Crystal record: Mg2NBr (R3m)

This crystal was derived from Ca2NBr (R3m) by replacing Ca by Mg.

Structure relaxed by r2SCAN in the program VASP. Also run on that structure: G0W0@r2SCAN (VASP). Relaxed separately: PBEsol (VASP) and the machine-learned potential PET-OMat-S.

Computing times, on virtual CPUs of a shared Intel Xeon server
Method | k-points | One run
r2SCAN (VASP) | 10×10×10 | not given
PBEsol (VASP) | 10×10×10 | not given
v2-sregTM (VASP) | 10×10×10 | not given
GLLB-SC (GPAW) | 10×10×10 | 5.6 min on 2 CPUs
RS-DDH (VASP) | 6×6×6 | not given
G0W0@r2SCAN (VASP) | 5×5×5 | not given
evGW0@PBEsol (VASP) | 4×4×4 | not given
PET-OMat-S | n/a | under 1 s on 1 CPU
One run is the wall time to compute the 4-atom cell from scratch, at fixed geometry with those k-points, plus any analysis of its bands, orbitals and charges, which differs between methods. One run of RS-DDH (VASP) leaves out the run for its permittivity.

A machine-learned potential finds that this structure, once disturbed, distorts and gains at least 30 meV per atom. The G0W0@r2SCAN gap is rough, as its basis and k-mesh aren't fully converged. The formation energy's elemental references include the Br2 molecule.

Property | Method and value
Band gap (eV) | r2SCAN gives 2.44, G0W0@r2SCAN gives 3.36, PBEsol gives 1.75
Formation energy (eV/atom) | r2SCAN gives −1.157, PBEsol gives −1.052, PET-OMat-S gives −0.984
Volume per atom (Å³) | r2SCAN gives 15.57, PBEsol gives 15.44, PET-OMat-S gives 15.97
Mean static permittivity | PBEsol gives 17.9
Harmonic-mean electron mass (m_e) | r2SCAN gives 0.216, PBEsol gives 0.183
Harmonic-mean hole mass (m_e) | r2SCAN gives 0.80, PBEsol gives 0.77

In r2SCAN the gap is indirect; the valence edge is mainly N p; the conduction edge is mainly Mg s and N s. The self-consistent evGW0@PBEsol in the program VASP gives a band gap of 3.10 eV.

At 0 K, PBEsol finds it unstable against strain.

The crystal is trigonal (R3m). Its primitive cell in fractional coordinates:
a, b, c = 3.355, 3.355, 6.674 Å; α, β, γ = 90°, 104.56°, 120°
N 0.7835 0.3918 0.1753
Mg 0.0079 0.0039 0.0118
Mg 0.5501 0.775 0.3251
Br 0.1299 0.565 0.6949

Mg has 3 Br at 2.80 to 3.05 and 3 N at 2.16 to 2.20 Å.